Relaxed structures: SiO2

A uniaxial stress strained SiO2 along [001]. Positive strain is tensile. The atoms and the rest of the lattice relaxed, so that the only stress is the imposed one.

SiO2 (Pna21), -3% uniaxial strain along [001], relaxed in PBE (VASP):
{"group": "Pna2_1", "cell": {"a": 5.161, "b": 7.12, "c": 4.944}, "sites": [["O", "4a", 0.0134, 0.5586, 0.3124], ["O", "4a", 0.1797, 0.2111, 0.4385], ["Si", "4a", 0.0339, 0.6263, 0.9991]]}

SiO2 (Pna21), +1.5% uniaxial strain along [001], relaxed in PBE (VASP):
{"group": "Pna2_1", "cell": {"a": 5.126, "b": 7.135, "c": 5.173}, "sites": [["O", "4a", 0.0112, 0.5422, 0.2918], ["O", "4a", 0.1678, 0.2053, 0.4582], ["Si", "4a", 0.0389, 0.6244, 0]]}

SiO2 (Pna21), +3% uniaxial strain along [001], relaxed in PBE (VASP):
{"group": "Pna2_1", "cell": {"a": 5.117, "b": 7.136, "c": 5.249}, "sites": [["O", "4a", 0.0095, 0.535, 0.2838], ["O", "4a", 0.1646, 0.2038, 0.466], ["Si", "4a", 0.0401, 0.6238, 0.0002]]}

SiO2 (Pna21), +3% uniaxial strain along [001], other dimensions held, relaxed in PBE (VASP):
{"group": "Pna2_1", "cell": {"a": 5.138, "b": 7.13, "c": 5.249}, "sites": [["O", "4a", 0.0093, 0.5354, 0.2841], ["O", "4a", 0.1677, 0.2051, 0.4657], ["Si", "4a", 0.0388, 0.6239, 0.0002]]}
